Relaxed structures: Ir2Si

Films of Ir2Si with (001) faces were cut to different thicknesses. Each has the bulk's composition, and bare surfaces. The in-plane lattice was held at the bulk's, and all atoms relaxed.

Ir2Si (Pnma), relaxed in N12 (VASP):
{"group": "Pnma", "cell": {"a": 5.262, "b": 3.988, "c": 7.679}, "sites": [["Ir", "4c", 0.0214, 0.25, 0.8013], ["Ir", "4c", 0.1575, 0.25, 0.4239], ["Si", "4c", 0.2045, 0.25, 0.1003]]}

Ir2Si (Pnma), relaxed in r2SCAN+SOC (our DFT code):
{"group": "Pnma", "cell": {"a": 5.272, "b": 3.989, "c": 7.675}, "sites": [["Ir", "4c", 0.023, 0.25, 0.7998], ["Ir", "4c", 0.1604, 0.25, 0.4258], ["Si", "4c", 0.2054, 0.25, 0.1008]]}

The (001) surface of Ir2Si (Pnma), 3.8 Å film, relaxed in r2SCAN (our DFT code):
6
Lattice="5.2803 0 0 0 3.9841 0 0 0 15.6961" pbc="T T F"
Ir 3.496 0.996 6.606
Si 1.041 0.996 6.732
Ir 5.179 2.988 7.494
Ir 2.539 2.988 8.202
Si 3.681 0.996 8.964
Ir 0.856 0.996 9.09

The (001) surface of Ir2Si (Pnma), 3.8 Å film, relaxed in PBEsol (our DFT code):
6
Lattice="5.254 0 0 0 3.9841 0 0 0 15.6961" pbc="T T F"
Ir 3.497 0.996 6.617
Si 1.037 0.996 6.725
Ir 5.133 2.988 7.501
Ir 2.505 2.988 8.195
Si 3.664 0.996 8.971
Ir 0.87 0.996 9.079

The (001) surface of Ir2Si (Pnma), 3.8 Å film, relaxed in N12 (VASP):
6
Lattice="5.2613 0 0 0 3.9883 0 0 0 15.6961" pbc="T T F"
Ir 3.473 0.997 6.602
Si 1.052 0.997 6.767
Ir 5.155 2.991 7.467
Ir 2.525 2.991 8.229
Si 3.683 0.997 8.929
Ir 0.842 0.997 9.094

The (001) surface of Ir2Si (Pnma), 3.8 Å film, relaxed in r2SCAN+SOC (our DFT code):
6
Lattice="5.2721 0 0 0 3.9887 0 0 0 15.6961" pbc="T T F"
Ir 3.497 0.997 6.612
Si 1.044 0.997 6.728
Ir 5.159 2.992 7.478
Ir 2.523 2.992 8.218
Si 3.68 0.997 8.968
Ir 0.861 0.997 9.084

The (001) surface of Ir2Si (Pnma), 7.6 Å film, relaxed in r2SCAN (our DFT code):
12
Lattice="5.2803 0 0 0 3.9841 0 0 0 19.5195" pbc="T T F"
Ir 3.551 0.996 6.656
Si 1.153 0.996 6.826
Ir 5.218 2.988 7.433
Ir 2.508 2.988 8.165
Si 3.721 0.996 9.008
Ir 0.884 0.996 9.266
Ir 4.396 2.988 10.253
Si 1.559 2.988 10.511
Ir 2.772 0.996 11.355
Ir 0.062 0.996 12.087
Si 4.127 2.988 12.694
Ir 1.729 2.988 12.864

The (001) surface of Ir2Si (Pnma), 7.6 Å film, relaxed in PBEsol (our DFT code):
12
Lattice="5.254 0 0 0 3.9841 0 0 0 19.5195" pbc="T T F"
Ir 3.544 0.996 6.671
Si 1.133 0.996 6.826
Ir 5.176 2.988 7.465
Ir 2.484 2.988 8.148
Si 3.682 0.996 9.018
Ir 0.885 0.996 9.277
Ir 4.369 2.988 10.242
Si 1.572 2.988 10.501
Ir 2.77 0.996 11.371
Ir 0.078 0.996 12.054
Si 4.121 2.988 12.693
Ir 1.71 2.988 12.848

The (001) surface of Ir2Si (Pnma), 7.6 Å film, relaxed in N12 (VASP):
12
Lattice="5.2613 0 0 0 3.9883 0 0 0 19.5195" pbc="T T F"
Ir 3.536 0.997 6.663
Si 1.146 0.997 6.843
Ir 5.207 2.991 7.422
Ir 2.505 2.991 8.169
Si 3.717 0.997 9.009
Ir 0.878 0.997 9.266
Ir 4.383 2.991 10.254
Si 1.544 2.991 10.511
Ir 2.756 0.997 11.35
Ir 0.055 0.997 12.097
Si 4.115 2.991 12.676
Ir 1.725 2.991 12.856

The (001) surface of Ir2Si (Pnma), 7.6 Å film, relaxed in r2SCAN+SOC (our DFT code):
12
Lattice="5.2721 0 0 0 3.9887 0 0 0 19.5195" pbc="T T F"
Ir 3.562 0.997 6.658
Si 1.158 0.997 6.819
Ir 5.208 2.992 7.425
Ir 2.506 2.992 8.159
Si 3.707 0.997 9.019
Ir 0.879 0.997 9.262
Ir 4.394 2.992 10.257
Si 1.565 2.992 10.5
Ir 2.766 0.997 11.36
Ir 0.064 0.997 12.094
Si 4.114 2.992 12.7
Ir 1.71 2.992 12.862

The (001) surface of Ir2Si (Pnma), 11.5 Å film, relaxed in r2SCAN (our DFT code):
18
Lattice="5.2803 0 0 0 3.9841 0 0 0 23.3429" pbc="T T F"
Ir 3.528 0.996 6.657
Si 1.131 0.996 6.794
Ir 5.206 2.988 7.404
Ir 2.495 2.988 8.18
Si 3.702 0.996 9
Ir 0.834 0.996 9.239
Ir 4.391 2.988 10.317
Si 1.526 2.988 10.523
Ir 2.743 0.996 11.31
Ir 0.102 0.996 12.033
Si 4.166 2.988 12.819
Ir 1.751 2.988 13.026
Ir 3.474 0.996 14.104
Si 1.062 0.996 14.343
Ir 5.135 2.988 15.163
Ir 2.566 2.988 15.939
Si 3.771 0.996 16.549
Ir 0.888 0.996 16.686

The (001) surface of Ir2Si (Pnma), 11.5 Å film, relaxed in PBEsol (our DFT code):
18
Lattice="5.254 0 0 0 3.9841 0 0 0 23.3429" pbc="T T F"
Ir 3.519 0.996 6.677
Si 1.111 0.996 6.801
Ir 5.162 2.988 7.447
Ir 2.473 2.988 8.171
Si 3.67 0.996 9.014
Ir 0.839 0.996 9.253
Ir 4.373 2.988 10.315
Si 1.544 2.988 10.521
Ir 2.738 0.996 11.329
Ir 0.111 0.996 12.014
Si 4.171 2.988 12.822
Ir 1.746 2.988 13.028
Ir 3.466 0.996 14.09
Si 1.043 0.996 14.329
Ir 5.1 2.988 15.172
Ir 2.535 2.988 15.896
Si 3.738 0.996 16.542
Ir 0.892 0.996 16.666

The (001) surface of Ir2Si (Pnma), 11.5 Å film, relaxed in N12 (VASP):
18
Lattice="5.2613 0 0 0 3.9883 0 0 0 23.3429" pbc="T T F"
Ir 3.511 0.997 6.658
Si 1.123 0.997 6.807
Ir 5.191 2.991 7.392
Ir 2.494 2.991 8.182
Si 3.694 0.997 8.995
Ir 0.821 0.997 9.227
Ir 4.386 2.991 10.328
Si 1.525 2.991 10.512
Ir 2.719 0.997 11.294
Ir 0.088 0.997 12.049
Si 4.156 2.991 12.831
Ir 1.755 2.991 13.015
Ir 3.451 0.997 14.116
Si 1.064 0.997 14.348
Ir 5.125 2.991 15.16
Ir 2.561 2.991 15.951
Si 3.753 0.997 16.536
Ir 0.881 0.997 16.685

The (001) surface of Ir2Si (Pnma), 11.5 Å film, relaxed in r2SCAN+SOC (our DFT code):
18
Lattice="5.2721 0 0 0 3.9887 0 0 0 23.3429" pbc="T T F"
Ir 3.536 0.997 6.655
Si 1.136 0.997 6.791
Ir 5.192 2.992 7.4
Ir 2.488 2.992 8.176
Si 3.687 0.997 9.005
Ir 0.829 0.997 9.235
Ir 4.386 2.992 10.316
Si 1.529 2.992 10.519
Ir 2.734 0.997 11.309
Ir 0.098 0.997 12.034
Si 4.165 2.992 12.824
Ir 1.75 2.992 13.027
Ir 3.465 0.997 14.108
Si 1.051 0.997 14.337
Ir 5.124 2.992 15.167
Ir 2.556 2.992 15.943
Si 3.772 0.997 16.552
Ir 0.9 0.997 16.688

The (001) surface of Ir2Si (Pnma), 15.3 Å film, relaxed in r2SCAN (our DFT code):
24
Lattice="5.2803 0 0 0 3.9841 0 0 0 27.1663" pbc="T T F"
Ir 3.561 0.996 6.654
Si 1.165 0.996 6.795
Ir 5.235 2.988 7.402
Ir 2.521 2.988 8.176
Si 3.728 0.996 8.997
Ir 0.864 0.996 9.236
Ir 4.422 2.988 10.306
Si 1.557 2.988 10.509
Ir 2.77 0.996 11.305
Ir 0.124 0.996 12.051
Si 4.181 2.988 12.793
Ir 1.79 2.988 13.009
Ir 3.49 0.996 14.157
Si 1.099 0.996 14.373
Ir 5.156 2.988 15.115
Ir 2.51 2.988 15.862
Si 3.723 0.996 16.657
Ir 0.859 0.996 16.861
Ir 4.416 2.988 17.93
Si 1.553 2.988 18.169
Ir 2.759 0.996 18.99
Ir 0.046 0.996 19.765
Si 4.115 2.988 20.371
Ir 1.719 2.988 20.512

The (001) surface of Ir2Si (Pnma), 15.3 Å film, relaxed in PBEsol (our DFT code):
24
Lattice="5.254 0 0 0 3.9841 0 0 0 27.1663" pbc="T T F"
Ir 3.549 0.996 6.68
Si 1.143 0.996 6.808
Ir 5.187 2.988 7.447
Ir 2.495 2.988 8.175
Si 3.691 0.996 9.017
Ir 0.862 0.996 9.254
Ir 4.399 2.988 10.312
Si 1.569 2.988 10.513
Ir 2.761 0.996 11.329
Ir 0.129 0.996 12.041
Si 4.177 2.988 12.798
Ir 1.778 2.988 13.014
Ir 3.476 0.996 14.152
Si 1.077 0.996 14.369
Ir 5.125 2.988 15.126
Ir 2.493 2.988 15.838
Si 3.685 0.996 16.653
Ir 0.855 0.996 16.854
Ir 4.392 2.988 17.912
Si 1.564 2.988 18.149
Ir 2.759 0.996 18.991
Ir 0.067 0.996 19.719
Si 4.111 2.988 20.358
Ir 1.705 2.988 20.486

The (001) surface of Ir2Si (Pnma), 15.3 Å film, relaxed in N12 (VASP):
24
Lattice="5.2613 0 0 0 3.9883 0 0 0 27.1663" pbc="T T F"
Ir 3.541 0.997 6.656
Si 1.153 0.997 6.806
Ir 5.218 2.991 7.389
Ir 2.519 2.991 8.177
Si 3.719 0.997 8.993
Ir 0.85 0.997 9.223
Ir 4.416 2.991 10.314
Si 1.558 2.991 10.497
Ir 2.749 0.997 11.287
Ir 0.111 0.997 12.063
Si 4.179 2.991 12.801
Ir 1.802 2.991 12.99
Ir 3.459 0.997 14.176
Si 1.082 0.997 14.365
Ir 5.15 2.991 15.104
Ir 2.512 2.991 15.879
Si 3.704 0.997 16.669
Ir 0.845 0.997 16.852
Ir 4.411 2.991 17.943
Si 1.542 2.991 18.173
Ir 2.742 0.997 18.989
Ir 0.043 0.997 19.778
Si 4.108 2.991 20.361
Ir 1.72 2.991 20.51

The (001) surface of Ir2Si (Pnma), 15.3 Å film, relaxed in r2SCAN+SOC (our DFT code):
24
Lattice="5.2721 0 0 0 3.9887 0 0 0 27.1663" pbc="T T F"
Ir 3.574 0.997 6.652
Si 1.175 0.997 6.789
Ir 5.226 2.992 7.394
Ir 2.52 2.992 8.171
Si 3.717 0.997 9.001
Ir 0.863 0.997 9.23
Ir 4.421 2.992 10.307
Si 1.565 2.992 10.505
Ir 2.766 0.997 11.304
Ir 0.125 0.997 12.049
Si 4.184 2.992 12.798
Ir 1.79 2.992 13.01
Ir 3.482 0.997 14.156
Si 1.088 0.997 14.369
Ir 5.147 2.992 15.117
Ir 2.506 2.992 15.862
Si 3.708 0.997 16.661
Ir 0.851 0.997 16.859
Ir 4.409 2.992 17.937
Si 1.555 2.992 18.165
Ir 2.752 0.997 18.995
Ir 0.046 0.997 19.772
Si 4.098 2.992 20.377
Ir 1.698 2.992 20.515
